Relaxed structures from a DFT study of interstitial Mg in ZrO2 (Pca21)

They can include metastable forms and reference structures, such as a clean host or a free molecule. Learned potentials proposed many of the starting structures, and made any amorphous part.

A periodic cell (MgO64Zr32), relaxed in DD-RSH-CAM:
97
Lattice="10.5722 0 0 5.2861 -10.1442 0 5.2861 0 -10.1948" pbc="T T T"
Zr 13.409 -6.277 -10.154
Zr 18.65 -6.221 -10.179
Zr 10.754 -3.909 -10.162
Zr 10.774 -8.84 -10.106
Zr 16.015 -3.905 -10.13
Zr 13.404 -1.285 -10.009
O 19.959 -9.979 -9.007
O 12.022 -0.146 -8.965
O 14.672 -10.009 -8.919
O 17.33 -5.258 -8.858
O 12.047 -5.225 -8.908
O 9.413 -4.915 -8.913
O 14.68 -4.928 -8.866
O 6.736 -0.108 -8.912
O 11.406 -2.819 -8.482
O 11.35 -7.866 -8.408
O 16.594 -7.92 -8.4
O 8.71 -7.3 -8.45
O 13.977 -7.309 -8.431
O 6.034 -2.846 -8.363
O 14.012 -2.243 -8.351
O 8.665 -2.218 -8.282
Zr 18.323 -8.915 -7.692
Zr 10.423 -1.212 -7.697
Zr 5.192 -1.145 -7.67
Zr 13.098 -8.94 -7.64
Zr 15.737 -6.265 -7.581
Zr 10.406 -6.243 -7.598
Zr 7.731 -3.857 -7.572
Zr 13.068 -3.917 -7.604
O 14.469 -9.951 -6.416
O 9.165 -9.939 -6.441
O 11.754 -5.209 -6.365
O 9.114 -4.924 -6.352
O 6.532 -0.154 -6.38
O 11.802 -0.162 -6.42
O 6.437 -5.185 -6.308
O 14.382 -4.899 -6.333
O 4.603 -2.157 -5.955
O 7.214 -7.902 -5.916
O 12.487 -7.902 -5.882
O 15.126 -7.309 -5.87
O 12.457 -2.829 -5.922
O 9.891 -2.213 -5.866
O 9.86 -7.298 -5.847
O 7.202 -2.84 -5.791
Zr 8.178 -1.154 -5.203
Zr 13.395 -1.159 -5.214
Zr 10.777 -8.966 -5.079
Zr 16.042 -8.977 -5.127
Zr 8.081 -6.273 -5.098
Zr 13.387 -6.235 -5.074
Zr 10.769 -3.868 -5.066
Zr 5.378 -3.746 -4.985
O 14.805 -10.048 -3.89
O 6.973 -0.043 -3.896
O 9.325 -9.98 -3.842
O 6.752 -5.237 -3.808
O 12.034 -5.208 -3.819
O 14.746 -5.003 -3.828
O 9.395 -4.916 -3.808
O 12.079 -0.187 -3.842
O 3.465 -2.509 -3.719
O 6.022 -7.909 -3.372
O 11.296 -7.897 -3.333
O 8.643 -7.27 -3.31
O 13.964 -7.284 -3.347
O 11.291 -2.858 -3.254
O 8.645 -2.281 -3.349
O 6.001 -2.779 -3.191
Zr 7.704 -8.916 -2.565
Zr 5.136 -6.261 -2.556
Zr 7.817 -4.045 -2.564
Zr 13.025 -8.787 -2.493
Zr 10.422 -6.256 -2.537
Mg 7.201 -1.378 -2.462
Zr 10.417 -1.182 -2.526
Zr 13.003 -3.773 -2.429
Zr 4.498 -1.294 -2.402
O 8.748 -0.168 -1.482
O 6.188 -0.12 -1.407
O 6.496 -5.214 -1.269
O 3.854 -4.917 -1.266
O 1.005 -0.036 -1.274
O 8.969 -9.869 -1.189
O 11.756 -5.278 -1.246
O 9.128 -4.92 -1.244
O 4.452 -7.389 -0.862
O 7.261 -2.76 -0.901
O 7.147 -7.837 -0.786
O 9.828 -7.282 -0.784
O 12.445 -7.918 -0.739
O 9.914 -2.227 -0.683
O 1.912 -3.024 -0.562
O 4.579 -2.221 -0.527
Zr 10.659 -8.983 -0.036
Zr 2.749 -1.251 -0.007

A periodic cell (MgO64Zr32, charge +1, net moment 1 μB), relaxed in DD-RSH-CAM:
97
Lattice="10.5722 0 0 5.2861 -10.1442 0 5.2861 0 -10.1948" pbc="T T T"
Zr 18.665 -6.252 -10.166
Zr 10.765 -3.895 -10.173
Zr 16.06 -3.878 -10.169
Zr 10.79 -8.847 -10.093
Zr 13.422 -6.264 -10.15
Zr 8.037 -1.229 -10.136
Zr 13.408 -1.305 -9.966
O 20.002 -10.006 -8.984
O 14.714 -9.993 -8.887
O 12.066 -5.2 -8.909
O 17.374 -5.21 -8.889
O 9.446 -4.906 -8.908
O 14.719 -4.906 -8.888
O 6.777 -0.089 -8.882
O 12.062 -0.112 -8.939
O 8.744 -7.309 -8.455
O 11.463 -2.752 -8.549
O 11.376 -7.854 -8.406
O 16.637 -7.88 -8.418
O 14 -7.288 -8.421
O 6.107 -2.789 -8.446
O 8.707 -2.216 -8.339
O 14.058 -2.25 -8.314
Zr 18.356 -8.911 -7.656
Zr 10.459 -1.19 -7.676
Zr 13.119 -8.917 -7.62
Zr 10.434 -6.238 -7.597
Zr 15.758 -6.247 -7.604
Zr 7.783 -3.853 -7.591
Zr 13.09 -3.911 -7.597
Zr 5.209 -1.158 -7.627
O 9.167 -9.952 -6.409
O 14.474 -9.946 -6.389
O 11.778 -5.202 -6.367
O 9.131 -4.923 -6.357
O 11.805 -0.152 -6.389
O 6.537 -0.144 -6.355
O 6.474 -5.178 -6.336
O 14.418 -4.893 -6.343
O 7.219 -7.901 -5.903
O 12.492 -7.895 -5.879
O 15.141 -7.297 -5.881
O 12.464 -2.824 -5.915
O 4.595 -2.171 -5.874
O 9.878 -2.221 -5.905
O 9.865 -7.299 -5.849
O 7.208 -2.817 -5.845
Zr 13.375 -1.158 -5.163
Zr 8.175 -1.144 -5.187
Zr 10.774 -8.962 -5.063
Zr 16.043 -8.967 -5.099
Zr 8.101 -6.278 -5.098
Zr 13.41 -6.251 -5.111
Zr 10.744 -3.858 -5.078
Zr 5.445 -3.78 -5.018
O 14.802 -10.044 -3.858
O 6.965 -0.053 -3.869
O 9.326 -9.952 -3.817
O 6.738 -5.237 -3.822
O 12.033 -5.248 -3.831
O 9.387 -4.929 -3.816
O 14.7 -4.928 -3.806
O 12.069 -0.172 -3.814
O 3.311 -2.378 -3.509
O 6.03 -7.895 -3.358
O 13.983 -7.271 -3.371
O 8.651 -2.29 -3.363
O 11.309 -7.904 -3.321
O 8.648 -7.27 -3.303
O 11.268 -2.887 -3.306
O 6.014 -2.755 -3.234
Zr 5.132 -6.258 -2.553
Zr 7.814 -4.047 -2.568
Zr 7.704 -8.906 -2.54
Zr 13.058 -8.788 -2.497
Zr 10.409 -6.275 -2.533
Zr 13.019 -3.942 -2.543
Zr 10.427 -1.213 -2.51
Mg 7.26 -1.374 -2.427
Zr 4.598 -1.217 -2.377
O 8.741 -0.189 -1.466
O 6.204 -0.111 -1.38
O 11.766 -5.262 -1.262
O 6.488 -5.206 -1.274
O 3.836 -4.951 -1.261
O 9.127 -4.922 -1.255
O 1.027 -0.057 -1.255
O 8.968 -9.865 -1.142
O 4.463 -7.419 -0.883
O 7.248 -2.75 -0.915
O 12.456 -7.906 -0.754
O 7.158 -7.83 -0.773
O 9.837 -7.278 -0.776
O 12.464 -2.875 -0.807
O 9.885 -2.247 -0.695
O 4.503 -2.259 -0.61
Zr 10.687 -8.956 -0.009
